Relaxed structures: MoN

The crystal structure of MoN was changed from P63mc to WC type or C2/m. The composition was held, and the atoms and the lattice relaxed within each structure's symmetry.

MoN (P63mc), relaxed in optB88-vdW (SIESTA):
{"group": "P6_3mc", "cell": {"a": 5.768, "c": 5.686}, "sites": [["Mo", "2a", 0, 0, 0.486], ["Mo", "6c", 0.0241, 0.5121, 0.9924], ["N", "2b", "1/3", "2/3", 0.719], ["N", "6c", 0.1666, 0.3332, 0.2483]]}

MoN (P-6m2), relaxed in optB88-vdW (SIESTA):
{"group": "P-6m2", "cell": {"a": 2.882, "c": 2.862}, "sites": [["Mo", "1a", 0, 0, 0], ["N", "1f", "2/3", "1/3", 0.5]]}

MoN (I4/mmm), relaxed in optB88-vdW (SIESTA):
{"group": "I4/mmm", "cell": {"a": 2.874, "c": 11.457}, "sites": [["Mo", "4e", 0, 0, 0.3952], ["N", "4e", 0, 0, 0.1487]]}
